Relaxed structures: CuGaW2O6

Biaxial strain was applied to CuGaW2O6 in the (0001) plane. Positive strain is tensile. The atoms and the rest of the lattice relaxed, so that the only stress is the imposed one.

CuGaW2O6 (R3), relaxed in r2SCAN+SOC:
{"group": "R3", "cell": {"a": 4.855, "c": 15.35}, "sites": [["Cu", "3a", 0, 0, 0.6454], ["Ga", "3a", 0, 0, 0.3492], ["O", "9b", 0.0117, 0.6754, 0.417], ["O", "9b", 0.0354, 0.3522, 0.9186], ["W", "3a", 0, 0, 0.1596], ["W", "3a", 0, 0, 0.839]]}

CuGaW2O6 (R3), relaxed in HISS:
{"group": "R3", "cell": {"a": 4.853, "c": 15.276}, "sites": [["Cu", "3a", 0, 0, 0.6397], ["Ga", "3a", 0, 0, 0.3501], ["O", "9b", 0.001, 0.6567, 0.0861], ["O", "9b", 0.0471, 0.3524, 0.9178], ["W", "3a", 0, 0, 0.1599], ["W", "3a", 0, 0, 0.8386]]}

CuGaW2O6 (R3), -0.8% biaxial strain in the (0001) plane, relaxed in r2SCAN:
{"group": "R3", "cell": {"a": 4.81, "c": 15.485}, "sites": [["Cu", "3a", 0, 0, 0.6469], ["Ga", "3a", 0, 0, 0.3484], ["O", "9b", 0.0116, 0.6745, 0.4167], ["O", "9b", 0.0335, 0.3515, 0.9186], ["W", "3a", 0, 0, 0.1601], ["W", "3a", 0, 0, 0.8389]]}

CuGaW2O6 (R3), -0.8% biaxial strain in the (0001) plane, relaxed in PBEsol:
{"group": "R3", "cell": {"a": 4.796, "c": 15.543}, "sites": [["Cu", "3a", 0, 0, 0.3531], ["Ga", "3a", 0, 0, 0.6514], ["O", "9b", 0.0057, 0.6608, 0.916], ["O", "9b", 0.0145, 0.3161, 0.7489], ["W", "3a", 0, 0, 0.1612], ["W", "3a", 0, 0, 0.8397]]}

CuGaW2O6 (R3), -0.8% biaxial strain in the (0001) plane, relaxed in r2SCAN+SOC:
{"group": "R3", "cell": {"a": 4.816, "c": 15.46}, "sites": [["Cu", "3a", 0, 0, 0.3532], ["Ga", "3a", 0, 0, 0.6515], ["O", "9b", 0.0035, 0.6585, 0.9166], ["O", "9b", 0.0156, 0.315, 0.7481], ["W", "3a", 0, 0, 0.1611], ["W", "3a", 0, 0, 0.8401]]}

CuGaW2O6 (R3), -0.8% biaxial strain in the (0001) plane, relaxed in HSE06:
{"group": "R3", "cell": {"a": 4.821, "c": 15.503}, "sites": [["Cu", "3a", 0, 0, 0.3565], ["Ga", "3a", 0, 0, 0.6507], ["O", "9b", 0.0013, 0.6579, 0.9144], ["O", "9b", 0.018, 0.3746, 0.416], ["W", "3a", 0, 0, 0.1615], ["W", "3a", 0, 0, 0.8397]]}

CuGaW2O6 (R3), -0.8% biaxial strain in the (0001) plane, relaxed in HISS:
{"group": "R3", "cell": {"a": 4.814, "c": 15.386}, "sites": [["Cu", "3a", 0, 0, 0.3581], ["Ga", "3a", 0, 0, 0.6506], ["O", "9b", 0.0104, 0.6766, 0.2475], ["O", "9b", 0.0186, 0.3783, 0.4158], ["W", "3a", 0, 0, 0.1615], ["W", "3a", 0, 0, 0.8398]]}

CuGaW2O6 (R3), +0.8% biaxial strain in the (0001) plane, relaxed in r2SCAN:
{"group": "R3", "cell": {"a": 4.887, "c": 15.267}, "sites": [["Cu", "3a", 0, 0, 0.3558], ["Ga", "3a", 0, 0, 0.6502], ["O", "9b", 0.0025, 0.6575, 0.9161], ["O", "9b", 0.0172, 0.3142, 0.7481], ["W", "3a", 0, 0, 0.1609], ["W", "3a", 0, 0, 0.8405]]}

CuGaW2O6 (R3), +0.8% biaxial strain in the (0001) plane, relaxed in PBEsol:
{"group": "R3", "cell": {"a": 4.873, "c": 15.321}, "sites": [["Cu", "3a", 0, 0, 0.6442], ["Ga", "3a", 0, 0, 0.3499], ["O", "9b", 0.0116, 0.6735, 0.4178], ["O", "9b", 0.0342, 0.3515, 0.9179], ["W", "3a", 0, 0, 0.1598], ["W", "3a", 0, 0, 0.839]]}

CuGaW2O6 (R3), +0.8% biaxial strain in the (0001) plane, relaxed in r2SCAN+SOC:
{"group": "R3", "cell": {"a": 4.894, "c": 15.237}, "sites": [["Cu", "3a", 0, 0, 0.6439], ["Ga", "3a", 0, 0, 0.3499], ["O", "9b", 0.0117, 0.6761, 0.4173], ["O", "9b", 0.0369, 0.3527, 0.9186], ["W", "3a", 0, 0, 0.1593], ["W", "3a", 0, 0, 0.8392]]}

CuGaW2O6 (R3), +0.8% biaxial strain in the (0001) plane, relaxed in HSE06:
{"group": "R3", "cell": {"a": 4.899, "c": 15.284}, "sites": [["Cu", "3a", 0, 0, 0.3602], ["Ga", "3a", 0, 0, 0.6493], ["O", "9b", 0.0101, 0.6767, 0.2471], ["O", "9b", 0.0189, 0.3781, 0.4158], ["W", "3a", 0, 0, 0.1613], ["W", "3a", 0, 0, 0.8402]]}

CuGaW2O6 (R3), +0.8% biaxial strain in the (0001) plane, relaxed in HISS:
{"group": "R3", "cell": {"a": 4.892, "c": 15.165}, "sites": [["Cu", "3a", 0, 0, 0.3624], ["Ga", "3a", 0, 0, 0.6492], ["O", "9b", 0.0117, 0.6766, 0.2468], ["O", "9b", 0.0196, 0.3823, 0.4154], ["W", "3a", 0, 0, 0.1613], ["W", "3a", 0, 0, 0.8404]]}

CuGaW2O6 (R3), +1.6% biaxial strain in the (0001) plane, relaxed in r2SCAN:
{"group": "R3", "cell": {"a": 4.926, "c": 15.153}, "sites": [["Cu", "3a", 0, 0, 0.6426], ["Ga", "3a", 0, 0, 0.3505], ["O", "9b", 0.0116, 0.6765, 0.4176], ["O", "9b", 0.0378, 0.353, 0.9186], ["W", "3a", 0, 0, 0.1592], ["W", "3a", 0, 0, 0.8392]]}

CuGaW2O6 (R3), +1.6% biaxial strain in the (0001) plane, relaxed in PBEsol:
{"group": "R3", "cell": {"a": 4.912, "c": 15.206}, "sites": [["Cu", "3a", 0, 0, 0.6427], ["Ga", "3a", 0, 0, 0.3507], ["O", "9b", 0.0116, 0.674, 0.4181], ["O", "9b", 0.0355, 0.3519, 0.9179], ["W", "3a", 0, 0, 0.1596], ["W", "3a", 0, 0, 0.8391]]}

CuGaW2O6 (R3), +1.6% biaxial strain in the (0001) plane, relaxed in r2SCAN+SOC:
{"group": "R3", "cell": {"a": 4.933, "c": 15.12}, "sites": [["Cu", "3a", 0, 0, 0.3577], ["Ga", "3a", 0, 0, 0.6494], ["O", "9b", 0.0015, 0.6565, 0.9157], ["O", "9b", 0.0186, 0.3135, 0.7481], ["W", "3a", 0, 0, 0.1607], ["W", "3a", 0, 0, 0.841]]}

CuGaW2O6 (R3), +1.6% biaxial strain in the (0001) plane, relaxed in HSE06:
{"group": "R3", "cell": {"a": 4.938, "c": 15.171}, "sites": [["Cu", "3a", 0, 0, 0.6375], ["Ga", "3a", 0, 0, 0.3515], ["O", "9b", 0.0008, 0.6567, 0.0866], ["O", "9b", 0.0467, 0.3528, 0.9176], ["W", "3a", 0, 0, 0.1595], ["W", "3a", 0, 0, 0.8388]]}

CuGaW2O6 (R3), +1.6% biaxial strain in the (0001) plane, relaxed in HISS:
{"group": "R3", "cell": {"a": 4.931, "c": 15.048}, "sites": [["Cu", "3a", 0, 0, 0.6349], ["Ga", "3a", 0, 0, 0.3516], ["O", "9b", 0.0026, 0.6568, 0.087], ["O", "9b", 0.0509, 0.3535, 0.9181], ["W", "3a", 0, 0, 0.1594], ["W", "3a", 0, 0, 0.8389]]}

CuGaW2O6 (R3), +1.6% biaxial strain in the (0001) plane, other dimensions held, relaxed in r2SCAN:
{"group": "R3", "cell": {"a": 4.926, "c": 15.379}, "sites": [["Cu", "3a", 0, 0, 0.642], ["Ga", "3a", 0, 0, 0.3511], ["O", "9b", 0.0115, 0.6756, 0.4182], ["O", "9b", 0.0384, 0.353, 0.9178], ["W", "3a", 0, 0, 0.1597], ["W", "3a", 0, 0, 0.839]]}

CuGaW2O6 (R3), +1.6% biaxial strain in the (0001) plane, other dimensions held, relaxed in PBEsol:
{"group": "R3", "cell": {"a": 4.912, "c": 15.434}, "sites": [["Cu", "3a", 0, 0, 0.6419], ["Ga", "3a", 0, 0, 0.3514], ["O", "9b", 0.0114, 0.673, 0.4189], ["O", "9b", 0.0359, 0.3518, 0.917], ["W", "3a", 0, 0, 0.1601], ["W", "3a", 0, 0, 0.8389]]}

CuGaW2O6 (R3), +1.6% biaxial strain in the (0001) plane, other dimensions held, relaxed in r2SCAN+SOC:
{"group": "R3", "cell": {"a": 4.933, "c": 15.351}, "sites": [["Cu", "3a", 0, 0, 0.3583], ["Ga", "3a", 0, 0, 0.6488], ["O", "9b", 0.0022, 0.6574, 0.915], ["O", "9b", 0.0192, 0.3135, 0.7488], ["W", "3a", 0, 0, 0.1609], ["W", "3a", 0, 0, 0.8404]]}

CuGaW2O6 (R3), +1.6% biaxial strain in the (0001) plane, other dimensions held, relaxed in HSE06:
{"group": "R3", "cell": {"a": 4.938, "c": 15.395}, "sites": [["Cu", "3a", 0, 0, 0.637], ["Ga", "3a", 0, 0, 0.3522], ["O", "9b", 0.0001, 0.6569, 0.0873], ["O", "9b", 0.0472, 0.3527, 0.9168], ["W", "3a", 0, 0, 0.16], ["W", "3a", 0, 0, 0.8386]]}

CuGaW2O6 (R3), +1.6% biaxial strain in the (0001) plane, other dimensions held, relaxed in HISS:
{"group": "R3", "cell": {"a": 4.931, "c": 15.277}, "sites": [["Cu", "3a", 0, 0, 0.6346], ["Ga", "3a", 0, 0, 0.3522], ["O", "9b", 0.002, 0.657, 0.0876], ["O", "9b", 0.0516, 0.3536, 0.9173], ["W", "3a", 0, 0, 0.1599], ["W", "3a", 0, 0, 0.8387]]}
